Relaxed structures: In4P2AsSb

In In4P2AsSb, every In atom was replaced by Al or Ga. Each began in the structure of In4P2AsSb, and the atoms and the lattice relaxed within its symmetry.

In4P2AsSb (P-42m), relaxed in AM05 (Quantum ESPRESSO):
{"group": "P-42m", "cell": {"a": 6.102, "c": 6.123}, "sites": [["As", "1d", 0.5, 0.5, 0], ["In", "4n", 0.258, 0.258, 0.2662], ["P", "2f", 0, 0.5, 0.5], ["Sb", "1a", 0, 0, 0]]}

In4P2AsSb (P-42m), relaxed in LDA (CP2K):
{"group": "P-42m", "cell": {"a": 6.042, "c": 6.064}, "sites": [["As", "1d", 0.5, 0.5, 0], ["In", "4n", 0.2578, 0.2578, 0.2662], ["P", "2f", 0, 0.5, 0.5], ["Sb", "1a", 0, 0, 0]]}

Ga4P2AsSb (P-42m), relaxed in AM05 (Quantum ESPRESSO):
{"group": "P-42m", "cell": {"a": 5.669, "c": 5.682}, "sites": [["As", "1d", 0.5, 0.5, 0], ["Ga", "4n", 0.258, 0.258, 0.2669], ["P", "2f", 0, 0.5, 0.5], ["Sb", "1a", 0, 0, 0]]}

Ga4P2AsSb (P-42m), relaxed in LDA (CP2K):
{"group": "P-42m", "cell": {"a": 5.617, "c": 5.632}, "sites": [["As", "1d", 0.5, 0.5, 0], ["Ga", "4n", 0.2577, 0.2577, 0.2671], ["P", "2f", 0, 0.5, 0.5], ["Sb", "1a", 0, 0, 0]]}

Ga4P2AsSb (P-42m), held on the lattice of In4P2AsSb, relaxed in LDA (CP2K):
{"group": "P-42m", "cell": {"a": 6.041, "c": 6.065}, "sites": [["As", "1d", 0.5, 0.5, 0], ["Ga", "4n", 0.2565, 0.2565, 0.2652], ["P", "2f", 0, 0.5, 0.5], ["Sb", "1a", 0, 0, 0]]}
